Relaxed structures: Pb3S2Se

In Pb3S2Se, every Pb atom was replaced by Sr or Ba. Each began in the structure of Pb3S2Se, and the atoms and the lattice relaxed within its symmetry.

Pb3S2Se (P-3m1), relaxed in r2SCAN (VASP):
{"group": "P-3m1", "cell": {"a": 4.272, "c": 10.461}, "sites": [["Pb", "1b", 0, 0, 0.5], ["Pb", "2d", "1/3", "2/3", 0.8251], ["S", "2d", "1/3", "2/3", 0.3373], ["Se", "1a", 0, 0, 0]]}

Pb3S2Se (P-3m1), relaxed in revTPSS (VASP):
{"group": "P-3m1", "cell": {"a": 4.267, "c": 10.447}, "sites": [["Pb", "1b", 0, 0, 0.5], ["Pb", "2d", "1/3", "2/3", 0.8249], ["S", "2d", "1/3", "2/3", 0.3374], ["Se", "1a", 0, 0, 0]]}

Pb3S2Se (P-3m1), relaxed in HSE06 (VASP):
{"group": "P-3m1", "cell": {"a": 4.265, "c": 10.45}, "sites": [["Pb", "1b", 0, 0, 0.5], ["Pb", "2d", "1/3", "2/3", 0.8252], ["S", "2d", "1/3", "2/3", 0.3372], ["Se", "1a", 0, 0, 0]]}

Sr3S2Se (P-3m1), relaxed in r2SCAN (VASP):
{"group": "P-3m1", "cell": {"a": 4.33, "c": 10.613}, "sites": [["S", "2d", "1/3", "2/3", 0.337], ["Se", "1a", 0, 0, 0], ["Sr", "1b", 0, 0, 0.5], ["Sr", "2d", "1/3", "2/3", 0.826]]}

Sr3S2Se (P-3m1), relaxed in LDA (Quantum ESPRESSO):
{"group": "P-3m1", "cell": {"a": 4.224, "c": 10.357}, "sites": [["S", "2d", "1/3", "2/3", 0.3371], ["Se", "1a", 0, 0, 0], ["Sr", "1b", 0, 0, 0.5], ["Sr", "2d", "1/3", "2/3", 0.8256]]}

Sr3S2Se (P-3m1), relaxed in revTPSS (VASP):
{"group": "P-3m1", "cell": {"a": 4.328, "c": 10.61}, "sites": [["S", "2d", "1/3", "2/3", 0.337], ["Se", "1a", 0, 0, 0], ["Sr", "1b", 0, 0, 0.5], ["Sr", "2d", "1/3", "2/3", 0.8259]]}

Ba3S2Se (P-3m1), relaxed in r2SCAN (VASP):
{"group": "P-3m1", "cell": {"a": 4.592, "c": 11.255}, "sites": [["Ba", "1b", 0, 0, 0.5], ["Ba", "2d", "1/3", "2/3", 0.8261], ["S", "2d", "1/3", "2/3", 0.3369], ["Se", "1a", 0, 0, 0]]}

Ba3S2Se (P-3m1), relaxed in LDA (Quantum ESPRESSO):
{"group": "P-3m1", "cell": {"a": 4.491, "c": 11.009}, "sites": [["Ba", "1b", 0, 0, 0.5], ["Ba", "2d", "1/3", "2/3", 0.8259], ["S", "2d", "1/3", "2/3", 0.337], ["Se", "1a", 0, 0, 0]]}

Ba3S2Se (P-3m1), relaxed in revTPSS (VASP):
{"group": "P-3m1", "cell": {"a": 4.586, "c": 11.24}, "sites": [["Ba", "1b", 0, 0, 0.5], ["Ba", "2d", "1/3", "2/3", 0.8261], ["S", "2d", "1/3", "2/3", 0.3369], ["Se", "1a", 0, 0, 0]]}

Ba3S2Se (P-3m1), relaxed in HSE06 (VASP):
{"group": "P-3m1", "cell": {"a": 4.58, "c": 11.227}, "sites": [["Ba", "1b", 0, 0, 0.5], ["Ba", "2d", "1/3", "2/3", 0.8261], ["S", "2d", "1/3", "2/3", 0.3369], ["Se", "1a", 0, 0, 0]]}

Ba3S2Se (P-3m1), held on the lattice of Pb3S2Se, relaxed in r2SCAN (VASP):
{"group": "P-3m1", "cell": {"a": 4.272, "c": 10.461}, "sites": [["Ba", "1b", 0, 0, 0.5], ["Ba", "2d", "1/3", "2/3", 0.8251], ["S", "2d", "1/3", "2/3", 0.3373], ["Se", "1a", 0, 0, 0]]}

Ba3S2Se (P-3m1), held on the lattice of Pb3S2Se, relaxed in LDA (Quantum ESPRESSO):
{"group": "P-3m1", "cell": {"a": 4.176, "c": 10.221}, "sites": [["Ba", "1b", 0, 0, 0.5], ["Ba", "2d", "1/3", "2/3", 0.825], ["S", "2d", "1/3", "2/3", 0.3373], ["Se", "1a", 0, 0, 0]]}

Ba3S2Se (P-3m1), held on the lattice of Pb3S2Se, relaxed in revTPSS (VASP):
{"group": "P-3m1", "cell": {"a": 4.267, "c": 10.447}, "sites": [["Ba", "1b", 0, 0, 0.5], ["Ba", "2d", "1/3", "2/3", 0.8252], ["S", "2d", "1/3", "2/3", 0.3373], ["Se", "1a", 0, 0, 0]]}

Ba3S2Se (P-3m1), held on the lattice of Pb3S2Se, relaxed in HSE06 (VASP):
{"group": "P-3m1", "cell": {"a": 4.265, "c": 10.451}, "sites": [["Ba", "1b", 0, 0, 0.5], ["Ba", "2d", "1/3", "2/3", 0.8251], ["S", "2d", "1/3", "2/3", 0.3373], ["Se", "1a", 0, 0, 0]]}
